Relaxed structures: SiGe

A uniaxial stress strained SiGe along [010]. Positive strain is tensile. Indices refer to the conventional cell of the ordered crystal (Pnma). On the hexagonal axes of the simpler crystal in which Si and Ge aren't told apart, [010] is of the type <11-20>. The atoms and the rest of the lattice relaxed, so that the only stress is the imposed one.

SiGe (Pnma), +1% uniaxial strain along [010], relaxed in PBE (GPAW):
{"group": "Pnma", "cell": {"a": 6.52, "b": 3.988, "c": 6.828}, "sites": [["Ge", "4c", 0.0674, 0.75, 0.0862], ["Si", "4c", 0.058, 0.25, 0.5793]]}

SiGe (Pnma), +2% uniaxial strain along [010], relaxed in PBE (GPAW):
{"group": "Pnma", "cell": {"a": 6.514, "b": 4.027, "c": 6.811}, "sites": [["Ge", "4c", 0.0671, 0.75, 0.0856], ["Si", "4c", 0.0577, 0.25, 0.5787]]}

SiGe (Pnma), +3% uniaxial strain along [010], relaxed in PBE (GPAW):
{"group": "Pnma", "cell": {"a": 6.504, "b": 4.067, "c": 6.792}, "sites": [["Ge", "4c", 0.0669, 0.75, 0.0848], ["Si", "4c", 0.0573, 0.25, 0.578]]}

SiGe (Pnma), +3% uniaxial strain along [010], other dimensions held, relaxed in PBE (GPAW):
{"group": "Pnma", "cell": {"a": 6.528, "b": 4.067, "c": 6.844}, "sites": [["Ge", "4c", 0.0668, 0.75, 0.0853], ["Si", "4c", 0.0574, 0.25, 0.5785]]}
